Relaxed structures from a DFT study of Sb on Cd's site in CdS (F-43m)

They can include metastable forms and reference structures, such as a clean host or a free molecule. Learned potentials proposed many of the starting structures, and made any amorphous part.

A periodic cell (Cd26S27Sb, charge +3), relaxed in r2SCAN:
54
Lattice="-8.8163 0 8.8163 0 8.8163 8.8163 -8.8163 8.8163 0" pbc="T T T"
Sb 0 0.004 0.003
Cd -3.026 3.03 0.098
Cd -5.806 5.811 0.097
Cd -5.873 2.942 2.941
Cd -2.941 5.876 2.943
Cd -3.022 0.11 3.023
Cd -0.1 3.027 3.025
Cd -8.718 5.807 3.012
Cd -5.804 8.73 3.012
S -4.405 4.399 4.41
S -7.354 7.355 4.424
S -10.266 10.267 4.426
Cd -5.793 0.111 5.794
Cd -8.719 3.026 5.793
Cd -0.098 5.809 5.805
Cd -3.015 8.731 5.8
Cd -2.939 2.943 5.877
Cd -11.739 5.906 5.894
Cd -5.872 5.876 5.875
Cd -8.813 8.816 5.921
Cd -5.9 11.745 5.898
S -10.285 7.34 7.347
S -7.344 10.282 7.346
S -7.362 4.415 7.362
S -4.418 7.358 7.357
S -13.206 10.266 7.366
S -10.269 13.203 7.362
Cd -5.792 3.026 8.715
Cd -3.013 5.806 8.717
Cd -8.816 5.924 8.816
Cd -11.711 8.816 8.819
Cd -5.92 8.818 8.813
Cd -8.815 11.715 8.817
S -16.257 10.178 10.195
S -10.179 16.253 10.186
S -10.269 4.415 10.271
S -7.345 7.342 10.286
S -13.209 7.356 10.278
S -10.286 10.281 10.288
S -4.421 10.267 10.267
S -13.221 13.225 10.307
S -7.357 13.202 10.274
Cd -5.896 5.905 11.736
Cd -8.818 8.818 11.712
Cd -11.735 11.744 11.731
S -10.275 7.358 13.212
S -13.225 10.307 13.223
S -7.364 10.268 13.21
S -16.141 13.226 13.229
S -10.307 13.224 13.221
S -13.224 16.142 13.225
S -13.23 13.227 16.142
S -10.191 10.178 16.261
S -16.267 16.255 16.271

A periodic cell (Cd26S27Sb, charge +1), relaxed in r2SCAN:
54
Lattice="-8.8163 0 8.8163 0 8.8163 8.8163 -8.8163 8.8163 0" pbc="T T T"
Cd -2.942 2.965 0.086
Cd -5.897 3.008 2.92
Cd -3.025 0.074 3.03
Cd -0.052 2.993 2.98
Cd -8.83 5.852 2.999
Cd -5.851 8.816 2.965
S -4.411 4.44 4.404
S -7.366 7.373 4.404
S -10.292 10.31 4.432
Cd -5.79 0.074 5.796
Cd -8.731 2.966 5.87
Cd -2.931 3.004 5.885
Cd -11.728 5.882 5.905
Cd -5.876 5.925 5.863
Cd -8.819 8.847 5.894
Cd -2.932 8.781 5.882
Cd -5.863 11.744 5.905
S -13.2 10.31 7.34
S -7.338 4.447 7.354
S -10.279 7.363 7.351
S -4.41 7.356 7.367
S -7.347 10.293 7.36
S -10.27 13.263 7.361
Cd -5.835 2.996 8.762
Cd -3.002 5.838 8.821
Cd -14.631 5.851 8.808
Cd -8.809 5.926 8.822
Cd -11.737 8.845 8.81
Cd -5.889 8.831 8.825
Cd -8.816 11.768 8.815
Sb -8.774 17.491 8.863
S -10.274 4.446 10.295
S -13.225 7.373 10.269
S -7.332 7.35 10.299
S -16.162 10.335 10.282
S -10.275 10.296 10.284
S -4.433 10.303 10.302
S -13.232 13.189 10.322
S -7.367 13.275 10.267
S -10.448 16.107 10.431
Cd -8.808 8.837 11.737
Cd -11.766 5.925 11.76
Cd -5.879 5.884 11.755
Cd -11.733 11.743 11.771
S -10.258 7.358 13.222
S -7.33 10.302 13.199
S -16.127 13.187 13.219
S -13.212 16.119 13.24
S -13.2 10.27 13.252
S -10.281 13.184 13.271
Cd -8.807 5.84 14.632
S -16.016 16.108 16.011
S -10.215 10.258 16.231
S -13.176 13.183 16.17

A periodic cell (Cd26S27Sb, charge +2, atomic moments summing to 0.7 μB), relaxed in r2SCAN:
54
Lattice="-8.8163 0 8.8163 0 8.8163 8.8163 -8.8163 8.8163 0" pbc="T T T"
Sb -8.799 8.809 0.02
Cd -2.992 3.005 0.08
Cd -5.823 5.838 0.056
Cd -5.878 2.952 2.937
Cd -2.945 5.89 2.948
Cd -2.999 0.079 3.007
Cd -0.062 3.014 3.008
Cd -8.759 5.832 2.996
Cd -5.826 8.782 2.991
S -4.406 4.405 4.409
S -7.349 7.358 4.412
S -10.27 10.279 4.424
Cd -5.807 0.08 5.811
Cd -8.741 2.999 5.829
Cd -0.052 5.837 5.829
Cd -2.979 8.771 5.838
Cd -2.935 2.953 5.88
Cd -11.737 5.898 5.894
Cd -5.869 5.888 5.871
Cd -8.812 8.82 5.905
Cd -5.885 11.753 5.901
S -7.343 10.284 7.349
S -7.347 4.421 7.357
S -10.281 7.346 7.351
S -4.408 7.355 7.358
S -13.208 10.279 7.359
S -10.272 13.222 7.36
Cd -5.808 3.012 8.751
Cd -2.988 5.834 8.767
Cd -8.814 5.912 8.818
Cd -11.727 8.821 8.819
Cd -5.904 8.821 8.815
Cd -8.815 11.735 8.816
S -10.275 4.423 10.287
S -7.344 7.345 10.288
S -13.219 7.36 10.284
S -16.182 10.285 10.266
S -10.284 10.284 10.287
S -4.418 10.275 10.279
S -13.218 13.223 10.312
S -7.355 13.221 10.276
S -10.284 16.18 10.293
Cd -5.886 5.904 11.745
Cd -8.817 8.822 11.727
Cd -11.733 11.75 11.746
S -10.275 7.358 13.224
S -13.215 10.303 13.235
S -7.354 10.277 13.213
S -16.136 13.226 13.233
S -10.293 13.217 13.236
S -13.216 16.143 13.23
S -10.238 10.256 16.216
S -13.213 13.222 16.156
S -16.157 16.185 16.164

A periodic cell (Cd63S64Sb, charge +3), relaxed in r2SCAN:
128
Lattice="-11.755 0 11.755 0 11.755 11.755 -11.755 11.755 0" pbc="T T T"
Cd -3.04 3.042 0.113
Cd -8.727 8.729 0.112
Cd -3.038 0.121 3.039
Cd -5.906 2.959 2.957
Cd -0.114 3.041 3.04
Cd -8.796 5.85 2.959
Cd -2.959 5.907 2.959
Cd -11.644 8.727 3.03
Cd -5.85 8.798 2.96
Cd -8.726 11.652 3.03
S -4.404 4.402 4.406
S -7.347 7.345 4.408
S -10.291 10.294 4.436
S -13.21 13.214 4.438
Cd -8.797 2.96 5.848
Cd -5.877 -0.002 5.877
Cd -2.957 2.959 5.908
Cd -11.759 5.882 5.876
Cd -5.877 5.875 5.878
Cd -14.69 8.823 5.903
Cd -8.795 8.797 5.906
Cd -2.959 8.798 5.85
Cd -11.752 11.754 5.948
Cd -8.82 14.695 5.905
S -10.296 7.343 7.345
S -4.406 7.346 7.349
S -7.344 10.296 7.345
S -16.165 13.212 7.346
S -13.211 16.165 7.346
S -7.349 4.402 7.351
S -13.228 10.279 7.359
S -10.278 13.229 7.359
Cd -8.716 0.122 8.716
Cd -11.643 3.04 8.717
Cd -0.113 8.727 8.725
Cd -3.032 11.652 8.723
Cd -5.848 2.959 8.799
Cd -14.692 5.909 8.818
Cd -8.796 5.907 8.797
Cd -2.958 5.851 8.798
Cd -17.608 8.823 8.82
Cd -11.747 8.825 8.824
Cd -5.905 8.798 8.796
Cd -8.824 11.749 8.824
Cd -14.686 11.764 8.825
Cd -11.762 14.687 8.824
Cd -5.906 14.695 8.819
Cd -8.821 17.611 8.82
S -10.296 4.434 10.296
S -7.344 7.344 10.297
S -13.23 7.357 10.28
S -16.151 10.279 10.282
S -10.286 10.286 10.287
S -4.434 10.296 10.292
S -19.073 13.213 10.3
S -13.223 13.223 10.287
S -7.358 13.23 10.279
S -16.165 16.165 10.299
S -10.279 16.151 10.28
S -13.214 19.073 10.296
Cd -8.716 3.041 11.642
Cd -3.031 8.726 11.642
Cd -8.824 8.825 11.747
Cd -14.686 14.687 11.748
Sb -11.755 0.007 11.755
Cd -17.635 5.883 11.751
Cd -11.755 5.949 11.755
Cd -5.876 5.882 11.759
Cd -14.686 8.825 11.763
Cd -17.562 11.754 11.759
Cd -11.755 11.757 11.755
Cd -5.947 11.755 11.752
Cd -8.824 14.687 11.762
Cd -11.754 17.565 11.756
S -22.129 13.131 13.138
S -13.128 22.131 13.13
S -13.214 4.434 13.214
S -16.165 7.344 13.214
S -10.28 7.357 13.23
S -19.075 10.295 13.219
S -13.223 10.286 13.224
S -7.358 10.279 13.229
S -16.151 13.229 13.232
S -10.286 13.223 13.224
S -4.436 13.214 13.211
S -19.113 16.152 13.245
S -13.23 16.151 13.231
S -7.344 16.164 13.213
S -16.148 19.117 13.241
S -10.294 19.073 13.216
Cd -8.819 5.908 14.691
Cd -11.763 8.825 14.686
Cd -5.903 8.823 14.69
Cd -14.686 11.749 14.686
Cd -8.824 11.764 14.686
Cd -17.606 14.694 14.691
Cd -11.748 14.687 14.686
Cd -14.69 17.61 14.69
S -13.24 19.116 16.149
S -16.149 22.023 16.15
S -13.213 7.344 16.166
S -16.166 10.297 16.167
S -10.281 10.28 16.152
S -19.115 13.243 16.151
S -13.231 13.23 16.152
S -7.344 13.212 16.165
S -22.021 16.152 16.152
S -16.166 16.168 16.165
S -10.298 16.164 16.166
S -19.099 19.101 16.166
Cd -11.752 5.882 17.635
Cd -8.82 8.823 17.607
Cd -17.633 11.761 17.632
Cd -11.758 11.755 17.562
Cd -14.691 14.695 17.604
Cd -17.633 17.637 17.632
S -13.218 10.296 19.076
S -16.152 13.244 19.114
S -10.299 13.214 19.074
S -19.1 16.168 19.1
S -13.244 16.152 19.113
S -22.024 19.117 19.117
S -16.166 19.102 19.099
S -19.115 22.024 19.116
S -16.153 16.153 22.021
S -19.117 19.118 22.025
S -13.137 13.132 22.129
S -22.136 22.131 22.137

A periodic cell (Cd63S64Sb, charge +1), relaxed in r2SCAN:
128
Lattice="-11.755 0 11.755 0 11.755 11.755 -11.755 11.755 0" pbc="T T T"
Cd -2.964 2.958 0.064
Cd -5.911 2.973 2.947
Cd -3.049 0.048 3.042
Cd -0.053 2.989 2.99
Cd -8.794 11.735 2.962
S -4.414 4.419 4.405
S -7.36 7.365 4.396
S -10.308 10.295 4.399
S -13.239 13.231 4.428
Cd -8.809 2.973 5.846
Cd -5.881 0.018 5.878
Cd -2.956 2.971 5.9
Cd -11.759 5.856 5.901
Cd -5.886 5.904 5.869
Cd -0.004 5.864 5.86
Cd -14.703 8.806 5.9
Cd -8.823 8.828 5.877
Cd -11.765 11.76 5.903
Cd -8.815 14.687 5.89
S -7.35 4.419 7.341
S -10.298 7.355 7.34
S -4.409 7.361 7.346
S -13.234 10.283 7.347
S -7.354 10.296 7.342
S -16.164 13.226 7.347
S -10.291 13.225 7.35
S -13.22 16.175 7.355
Cd -8.717 0.048 8.711
Cd -11.693 2.959 8.791
Cd -5.856 2.971 8.8
Cd -14.684 5.871 8.828
Cd -8.81 5.908 8.799
Cd -2.943 5.89 8.813
Cd -17.613 8.806 8.81
Cd -11.759 8.828 8.818
Cd -5.894 8.822 8.807
Cd -2.948 11.707 8.807
Cd -14.694 11.763 8.818
Cd -8.826 11.757 8.819
Cd -11.76 14.696 8.821
Cd -5.876 14.678 8.827
Cd -8.806 17.606 8.81
S -10.287 4.428 10.288
S -13.228 7.353 10.283
S -7.347 7.351 10.291
S -16.164 10.283 10.277
S -10.29 10.286 10.287
S -4.417 10.286 10.299
S -19.082 13.232 10.273
S -13.226 13.224 10.285
S -7.357 13.222 10.288
S -16.156 16.175 10.291
S -10.289 16.166 10.285
S -13.221 19.121 10.289
Cd -8.767 2.99 11.702
Cd -20.51 8.765 11.744
Cd -17.609 11.76 11.746
Cd -17.609 5.856 11.753
Cd -11.756 5.919 11.754
Cd -5.897 5.864 11.751
Cd -3.018 8.749 11.75
Cd -14.693 8.828 11.753
Cd -8.823 8.826 11.754
Cd -11.758 11.76 11.753
Cd -5.911 11.755 11.758
Cd -14.691 14.696 11.751
Cd -8.826 14.696 11.755
Cd -11.76 17.624 11.751
Sb -11.72 23.382 11.794
S -13.222 4.428 13.224
S -10.281 7.349 13.229
S -16.17 7.354 13.214
S -19.109 10.295 13.205
S -13.224 10.286 13.221
S -7.35 10.279 13.231
S -16.161 13.225 13.22
S -10.289 13.223 13.222
S -4.438 13.227 13.235
S -22.04 13.275 13.226
S -19.109 16.145 13.24
S -13.227 16.166 13.221
S -7.364 16.18 13.214
S -16.194 19.062 13.248
S -10.305 19.134 13.209
S -13.391 21.969 13.358
Cd -14.71 5.907 14.702
Cd -8.82 5.882 14.691
Cd -17.632 8.827 14.689
Cd -11.757 8.826 14.688
Cd -5.898 8.808 14.701
Cd -14.691 11.758 14.684
Cd -8.822 11.761 14.688
Cd -17.622 14.686 14.696
Cd -11.756 14.696 14.684
Cd -14.703 17.606 14.704
Cd -8.831 17.655 14.681
Cd -11.773 20.521 14.755
S -10.298 16.179 16.148
S -13.218 7.351 16.164
S -16.167 10.296 16.158
S -10.278 10.279 16.16
S -19.108 13.219 16.159
S -13.223 13.222 16.153
S -7.351 13.225 16.16
S -22.025 16.145 16.158
S -16.162 16.137 16.179
S -19.1 19.075 16.167
S -13.245 19.066 16.194
S -16.199 22.008 16.201
Cd -14.702 8.822 17.618
Cd -8.81 8.808 17.613
Cd -17.624 11.762 17.641
Cd -11.752 11.756 17.598
Cd -14.685 14.678 17.634
Cd -17.629 17.619 17.637
S -13.209 10.286 19.094
S -16.135 13.212 19.131
S -10.276 13.227 19.073
S -19.086 16.137 19.105
S -13.228 16.125 19.132
S -22.017 19.063 19.075
S -16.156 19.07 19.111
S -19.069 22.008 19.071
Cd -11.759 8.75 20.495
S -21.91 21.97 21.882
S -16.133 16.125 22.039
S -19.073 19.066 22.024
S -13.174 13.193 22.093

A periodic cell (Cd63S64Sb, charge +2, atomic moments summing to 0.7 μB), relaxed in r2SCAN:
128
Lattice="-11.755 0 11.755 0 11.755 11.755 -11.755 11.755 0" pbc="T T T"
Sb -11.745 11.745 0.012
Cd -3.003 3.009 0.079
Cd -8.751 8.758 0.061
Cd -8.807 5.869 2.949
Cd -3.011 0.075 3.015
Cd -5.898 2.957 2.953
Cd -0.07 3.016 3.013
Cd -2.954 5.904 2.956
Cd -11.695 8.756 3.006
Cd -5.864 8.812 2.951
Cd -8.754 11.703 3.002
S -4.406 4.408 4.408
S -7.349 7.35 4.407
S -10.291 10.297 4.42
S -13.217 13.222 4.427
Cd -5.876 0.006 5.878
Cd -8.803 2.958 5.858
Cd -2.951 2.958 5.899
Cd -11.753 5.879 5.882
Cd -5.878 5.882 5.878
Cd -14.691 8.822 5.899
Cd -8.805 8.811 5.892
Cd -2.951 8.811 5.864
Cd -11.754 11.758 5.921
Cd -8.817 14.697 5.9
S -7.348 4.408 7.349
S -10.29 7.349 7.346
S -4.406 7.35 7.35
S -7.345 10.294 7.347
S -16.163 13.22 7.347
S -13.217 16.168 7.349
S -13.226 10.285 7.355
S -10.282 13.228 7.355
Cd -8.74 0.076 8.742
Cd -11.679 3.006 8.755
Cd -5.856 2.958 8.804
Cd -14.689 5.898 8.822
Cd -8.801 5.903 8.802
Cd -2.949 5.868 8.807
Cd -17.612 8.822 8.819
Cd -11.749 8.825 8.822
Cd -5.892 8.81 8.805
Cd -0.061 8.757 8.752
Cd -2.995 11.696 8.762
Cd -14.688 11.764 8.822
Cd -8.821 11.754 8.823
Cd -11.76 14.693 8.823
Cd -5.894 14.695 8.823
Cd -8.817 17.619 8.821
S -10.289 4.429 10.294
S -7.343 7.349 10.293
S -13.226 7.355 10.285
S -16.156 10.285 10.285
S -10.285 10.287 10.288
S -4.419 10.295 10.295
S -19.084 13.222 10.293
S -13.223 13.225 10.288
S -7.353 13.228 10.285
S -16.162 16.168 10.294
S -10.283 16.159 10.285
S -13.216 19.094 10.294
Cd -8.743 3.015 11.685
Cd -3.004 8.755 11.696
Cd -17.63 5.881 11.758
Cd -11.754 5.927 11.757
Cd -5.876 5.883 11.755
Cd -14.689 8.825 11.761
Cd -8.82 8.825 11.752
Cd -17.589 11.758 11.756
Cd -11.755 11.759 11.756
Cd -5.921 11.758 11.756
Cd -14.688 14.693 11.751
Cd -8.822 14.693 11.761
Cd -11.755 17.596 11.756
S -13.217 4.43 13.223
S -16.165 7.35 13.221
S -10.281 7.355 13.23
S -19.091 10.298 13.219
S -13.223 10.287 13.226
S -7.352 10.283 13.229
S -22.056 13.222 13.21
S -16.156 13.229 13.228
S -10.285 13.224 13.226
S -4.425 13.219 13.221
S -19.103 16.161 13.241
S -13.226 16.159 13.228
S -7.347 16.167 13.219
S -16.159 19.105 13.241
S -10.293 19.095 13.217
S -13.226 22.052 13.227
Cd -8.817 5.901 14.694
Cd -11.759 8.825 14.69
Cd -5.895 8.823 14.695
Cd -14.688 11.754 14.689
Cd -8.82 11.764 14.69
Cd -17.611 14.696 14.693
Cd -11.749 14.693 14.689
Cd -14.69 17.617 14.694
S -13.218 7.35 16.168
S -16.164 10.295 16.166
S -10.281 10.284 16.158
S -19.104 13.24 16.163
S -13.226 13.228 16.157
S -7.345 13.219 16.165
S -22.025 16.163 16.164
S -16.162 16.165 16.169
S -10.292 16.167 16.163
S -19.098 19.101 16.168
S -13.236 19.104 16.165
S -16.159 22.027 16.165
Cd -11.756 5.884 17.636
Cd -8.816 8.823 17.616
Cd -17.63 11.759 17.637
Cd -11.755 11.758 17.589
Cd -14.688 14.695 17.618
Cd -17.631 17.636 17.635
S -13.216 10.296 19.092
S -16.153 13.237 19.114
S -10.29 13.22 19.085
S -19.097 16.165 19.105
S -13.233 16.155 19.113
S -22.025 19.107 19.108
S -16.162 19.099 19.104
S -19.1 22.028 19.105
S -16.153 16.157 22.033
S -19.102 19.106 22.03
S -22.04 22.054 22.04
S -13.191 13.203 22.076

A periodic cell (Cd26S27Sb, charge +3), relaxed in HSE06:
54
Lattice="-8.8163 0 8.8163 0 8.8163 8.8163 -8.8163 8.8163 0" pbc="T T T"
Cd -3.037 3.04 0.119
Cd -5.798 5.8 0.118
Cd -5.87 2.949 2.946
Cd -2.948 5.871 2.949
Cd -3.033 0.131 3.034
Cd -0.12 3.038 3.037
Cd -8.698 5.798 3.021
Cd -5.795 8.71 3.022
S -4.405 4.397 4.41
S -7.35 7.35 4.434
S -10.271 10.272 4.438
Cd -5.781 0.132 5.782
Cd -8.698 3.038 5.78
Cd -0.119 5.798 5.796
Cd -3.024 8.711 5.792
Cd -2.943 2.948 5.873
Cd -11.736 5.907 5.896
Cd -5.867 5.87 5.868
Cd -8.813 8.816 5.921
Cd -5.902 11.743 5.9
S -10.282 7.343 7.349
S -7.347 10.279 7.348
S -7.355 4.426 7.356
S -4.43 7.352 7.352
S -13.195 10.272 7.362
S -10.274 13.192 7.358
Cd -5.78 3.038 8.695
Cd -3.021 5.797 8.697
Cd -8.816 5.924 8.816
Cd -11.71 8.816 8.819
Cd -5.921 8.818 8.814
Cd -8.814 11.714 8.817
Sb -8.817 17.625 8.818
S -16.253 10.183 10.196
S -10.19 16.246 10.197
S -10.276 4.427 10.277
S -7.348 7.345 10.283
S -13.199 7.352 10.282
S -10.283 10.28 10.285
S -4.433 10.273 10.274
S -13.218 13.226 10.299
S -7.354 13.192 10.279
Cd -5.897 5.907 11.735
Cd -8.818 8.818 11.71
Cd -11.732 11.742 11.729
S -10.279 7.353 13.201
S -13.225 10.299 13.224
S -7.359 10.273 13.198
S -16.15 13.227 13.231
S -10.299 13.226 13.219
S -13.223 16.149 13.225
S -13.23 13.228 16.15
S -10.192 10.186 16.255
S -16.254 16.248 16.259

A periodic cell (Cd26S27Sb, charge +2, net moment 1 μB), relaxed in HSE06:
54
Lattice="-8.8163 0 8.8163 0 8.8163 8.8163 -8.8163 8.8163 0" pbc="T T T"
Sb -8.801 8.785 0.015
Cd -2.998 3.01 0.09
Cd -5.819 5.833 0.065
Cd -5.876 2.959 2.939
Cd -3.006 0.088 3.014
Cd -0.074 3.019 3.014
Cd -8.751 5.829 2.999
Cd -2.948 5.888 2.951
Cd -5.823 8.769 2.995
S -4.405 4.405 4.41
S -7.347 7.356 4.42
S -10.276 10.285 4.43
Cd -5.801 0.088 5.806
Cd -8.728 3.006 5.821
Cd -0.061 5.832 5.824
Cd -2.981 8.758 5.836
Cd -2.936 2.96 5.878
Cd -11.736 5.9 5.896
Cd -5.865 5.886 5.868
Cd -8.813 8.823 5.906
Cd -5.888 11.751 5.901
S -7.344 4.428 7.355
S -10.279 7.349 7.352
S -4.415 7.353 7.356
S -13.202 10.284 7.354
S -7.345 10.283 7.352
S -10.274 13.218 7.358
Cd -5.803 3.018 8.74
Cd -2.993 5.83 8.756
Cd -8.813 5.914 8.819
Cd -11.726 8.824 8.818
Cd -5.903 8.823 8.817
Cd -8.815 11.738 8.817
S -10.277 4.429 10.29
S -7.344 7.348 10.288
S -13.212 7.358 10.285
S -16.189 10.283 10.259
S -10.28 10.284 10.286
S -4.423 10.281 10.285
S -13.216 13.224 10.307
S -7.353 13.218 10.278
S -10.294 16.176 10.3
Cd -5.888 5.904 11.744
Cd -8.815 8.823 11.728
Cd -11.733 11.748 11.744
S -10.276 7.355 13.217
S -13.214 10.295 13.236
S -7.348 10.281 13.208
S -16.142 13.227 13.234
S -10.29 13.218 13.234
S -13.218 16.145 13.229
S -10.231 10.257 16.22
S -13.215 13.221 16.159
S -16.15 16.179 16.155

A periodic cell (Cd26S27Sb, charge +1), relaxed in HSE06:
54
Lattice="-8.8163 0 8.8163 0 8.8163 8.8163 -8.8163 8.8163 0" pbc="T T T"
Cd -2.938 2.962 0.077
Cd -5.893 3.009 2.922
Cd -3.025 0.075 3.031
Cd -0.049 2.989 2.975
Cd -8.835 5.858 2.995
S -4.41 4.442 4.405
S -7.363 7.371 4.399
S -10.293 10.311 4.43
Cd -5.788 0.075 5.794
Cd -8.74 2.961 5.877
Cd -2.931 3.005 5.884
Cd -11.731 5.879 5.902
Cd -5.877 5.923 5.865
Cd -8.819 8.845 5.89
Cd -2.927 8.785 5.887
Cd -5.861 11.743 5.897
S -13.201 10.313 7.338
S -7.337 4.44 7.353
S -10.28 7.36 7.352
S -4.404 7.356 7.366
S -7.347 10.294 7.361
S -10.272 13.269 7.36
Cd -5.841 2.99 8.765
Cd -2.997 5.844 8.825
Cd -14.635 5.857 8.803
Cd -8.809 5.919 8.822
Cd -11.742 8.845 8.812
Cd -5.885 8.834 8.826
Cd -8.816 11.778 8.817
Sb -8.767 17.496 8.866
S -10.277 4.44 10.296
S -7.332 7.35 10.299
S -13.229 7.37 10.272
S -16.182 10.318 10.264
S -10.273 10.295 10.285
S -4.427 10.306 10.302
S -13.233 13.187 10.315
S -7.363 13.281 10.271
S -10.443 16.123 10.425
Cd -8.805 8.836 11.743
Cd -11.764 5.923 11.757
Cd -5.877 5.882 11.756
Cd -14.672 8.818 11.775
Cd -11.738 11.743 11.77
S -10.263 7.357 13.228
S -13.199 10.261 13.25
S -7.33 10.306 13.205
S -16.133 13.187 13.219
S -13.212 16.12 13.24
S -10.278 13.18 13.27
Cd -8.805 5.847 14.637
S -16.023 16.124 16.013
S -13.178 13.181 16.172
S -10.193 10.234 16.256

A periodic cell (Cd26S27Sb, charge +3), relaxed in DD-RSH-CAM:
54
Lattice="-8.8163 0 8.8163 0 8.8163 8.8163 -8.8163 8.8163 0" pbc="T T T"
Cd -3.031 3.034 0.113
Cd -5.803 5.806 0.113
Cd -5.871 2.947 2.944
Cd -2.947 5.872 2.948
Cd -3.027 0.125 3.028
Cd -0.115 3.032 3.031
Cd -8.703 5.803 3.015
Cd -5.801 8.714 3.017
S -4.405 4.397 4.41
S -7.351 7.351 4.431
S -10.27 10.271 4.435
Cd -5.787 0.126 5.788
Cd -8.704 3.032 5.786
Cd -0.114 5.804 5.802
Cd -3.019 8.715 5.797
Cd -2.942 2.946 5.875
Cd -11.737 5.906 5.895
Cd -5.868 5.871 5.869
Cd -8.813 8.816 5.921
Cd -5.901 11.743 5.899
S -10.283 7.343 7.349
S -7.347 10.28 7.348
S -7.356 4.424 7.356
S -4.428 7.353 7.353
S -13.198 10.271 7.362
S -10.273 13.195 7.359
Cd -5.786 3.032 8.701
Cd -3.015 5.803 8.703
Cd -8.816 5.923 8.816
Cd -11.711 8.816 8.819
Cd -5.92 8.818 8.814
Cd -8.814 11.715 8.817
Sb -8.817 17.624 8.819
S -16.266 10.172 10.183
S -10.178 16.259 10.185
S -10.275 4.425 10.277
S -7.348 7.344 10.284
S -13.202 7.353 10.282
S -10.283 10.28 10.285
S -4.431 10.273 10.273
S -13.218 13.227 10.297
S -7.355 13.196 10.278
Cd -5.896 5.905 11.735
Cd -8.818 8.818 11.711
Cd -11.733 11.742 11.73
S -10.279 7.354 13.204
S -13.225 10.297 13.224
S -7.36 10.273 13.201
S -16.152 13.228 13.231
S -10.297 13.227 13.219
S -13.223 16.151 13.225
S -13.231 13.229 16.152
S -10.179 10.175 16.269
S -16.266 16.262 16.27

A periodic cell (Cd26S27Sb, charge +2, net moment 1 μB), relaxed in DD-RSH-CAM:
54
Lattice="-8.8163 0 8.8163 0 8.8163 8.8163 -8.8163 8.8163 0" pbc="T T T"
Cd -2.993 3.006 0.087
Cd -5.822 5.836 0.061
Cd -5.877 2.958 2.938
Cd -3.003 0.084 3.011
Cd -0.071 3.015 3.01
Cd -8.754 5.832 2.996
Cd -2.947 5.889 2.95
Cd -5.826 8.772 2.991
S -4.405 4.405 4.41
S -7.348 7.357 4.418
S -10.275 10.285 4.428
Cd -5.804 0.085 5.809
Cd -8.732 3.002 5.825
Cd -0.058 5.835 5.827
Cd -2.977 8.761 5.84
Cd -2.935 2.959 5.879
Cd -11.736 5.899 5.896
Cd -5.866 5.887 5.869
Cd -8.813 8.823 5.905
Cd -5.887 11.751 5.9
S -7.345 4.427 7.355
S -10.279 7.349 7.352
S -4.413 7.354 7.357
S -13.204 10.284 7.355
S -7.345 10.284 7.352
S -10.273 13.221 7.359
Cd -5.807 3.014 8.743
Cd -2.99 5.833 8.759
Cd -8.813 5.913 8.819
Cd -11.727 8.823 8.818
Cd -5.902 8.822 8.817
Cd -8.815 11.738 8.817
Sb -8.8 17.598 8.832
S -16.202 10.272 10.246
S -10.276 4.428 10.289
S -7.344 7.348 10.288
S -13.215 7.359 10.285
S -10.28 10.284 10.286
S -4.422 10.281 10.284
S -13.216 13.225 10.306
S -7.354 13.221 10.278
S -10.284 16.188 10.289
Cd -5.887 5.902 11.744
Cd -8.815 8.822 11.729
Cd -11.733 11.748 11.745
S -10.276 7.356 13.219
S -13.214 10.294 13.236
S -7.349 10.281 13.209
S -16.143 13.227 13.234
S -10.289 13.219 13.234
S -13.218 16.146 13.229
S -10.217 10.245 16.234
S -13.215 13.221 16.16
S -16.16 16.191 16.165

A periodic cell (Cd26S27Sb, charge +1), relaxed in DD-RSH-CAM:
54
Lattice="-8.8163 0 8.8163 0 8.8163 8.8163 -8.8163 8.8163 0" pbc="T T T"
Cd -2.937 2.961 0.078
Cd -5.895 3.013 2.921
Cd -3.035 0.08 3.039
Cd -0.052 2.991 2.977
Cd -8.84 5.859 2.995
S -4.409 4.442 4.406
S -7.366 7.372 4.399
S -10.293 10.313 4.434
Cd -5.778 0.081 5.784
Cd -8.74 2.96 5.878
Cd -2.929 3.008 5.886
Cd -11.731 5.878 5.902
Cd -5.877 5.924 5.864
Cd -8.82 8.845 5.893
Cd -2.925 8.782 5.89
Cd -5.863 11.741 5.896
S -13.197 10.314 7.339
S -7.338 4.444 7.352
S -10.28 7.36 7.352
S -4.407 7.359 7.368
S -7.348 10.295 7.361
S -10.27 13.273 7.362
Cd -5.839 2.993 8.761
Cd -3 5.845 8.828
Cd -14.634 5.858 8.797
Cd -8.809 5.921 8.822
Cd -11.739 8.845 8.811
Cd -5.888 8.836 8.828
Cd -8.815 11.779 8.817
Sb -8.759 17.465 8.875
S -10.277 4.444 10.294
S -13.23 7.372 10.269
S -7.332 7.35 10.3
S -16.193 10.318 10.253
S -10.272 10.296 10.284
S -4.432 10.31 10.302
S -13.235 13.185 10.318
S -7.365 13.287 10.268
S -10.463 16.125 10.44
Cd -8.804 8.837 11.742
Cd -11.765 5.923 11.756
Cd -5.878 5.881 11.755
Cd -14.673 8.817 11.774
Cd -11.738 11.741 11.769
S -10.262 7.359 13.226
S -7.33 10.31 13.2
S -16.131 13.185 13.216
S -13.212 16.114 13.239
S -13.198 10.261 13.251
S -10.281 13.177 13.272
Cd -8.803 5.847 14.635
S -16.008 16.127 15.993
S -13.176 13.178 16.169
S -10.174 10.219 16.276
